KNa2SbCl6 (P4/m)

This crystal was built from LiAg2SbI6 (P4/m; itself made from CsSnI3 by substitution) by replacing Ag by Na, then replacing Li by K, then replacing I by Cl.

How was it computed?
GPAW relaxed the cell in PBE, with GPAW's PBE PAW data sets, plane waves to 550 eV, Gaussian smearing of 0.02 eV. That geometry also served for r2SCAN+rVV10 (VASP). A copy was also relaxed with the machine-learned potential PET-MAD-S 1.6.

Computing times, on virtual CPUs of a shared server
Method | k-points | One run
PBE (GPAW) | 4×4×5 | 2.5 min on 2 CPUs
r2SCAN+rVV10 (VASP) | 4×4×5 | not given
PET-MAD-S 1.6 | n/a | under 1 s on 1 CPU
One run is the wall time to compute the 10-atom cell from scratch, at fixed geometry with those k-points, plus any analysis of its bands, orbitals and charges, which differs between methods.

A machine-learned potential finds that this structure, once disturbed, distorts and gains at least 114 meV per atom.

Where are the atoms?
data_KNa2SbCl6
_symmetry_space_group_name_H-M 'P4/m'
_symmetry_Int_Tables_number 83
_cell_length_a 7.636
_cell_length_b 7.636
_cell_length_c 5.483
_cell_angle_alpha 90
_cell_angle_beta 90
_cell_angle_gamma 90
loop_
_atom_site_label
_atom_site_fract_x
_atom_site_fract_y
_atom_site_fract_z
K1 0 0 0.5
Na1 0 0.5 0
Sb1 0.5 0.5 0.5
Cl1 0.179 0.3763 0.5
Cl2 0.5 0.5 0
Cl3 0 0 0

What does the calculation predict?
Property | PBE | PET-MAD-S 1.6 | r2SCAN+rVV10
Band gap (eV) | 1.19 | n/a | 1.33
Formation energy (eV/atom) | −1.367 | −1.536 | n/a
Volume per atom (Å³) | 31.97 | 30.75 | n/a
Harmonic-mean electron mass (m_e) | 0.255 | n/a | 0.249
Harmonic-mean hole mass (m_e) | n/a | n/a | 0.48

In PBE the gap is indirect; the valence edge is mainly Cl p and Sb s; the conduction edge is mainly Sb p.

What is known of its stability?
At 0 K, PBE finds it unstable, with imaginary vibration at the zone centre (down to 117i cm⁻¹).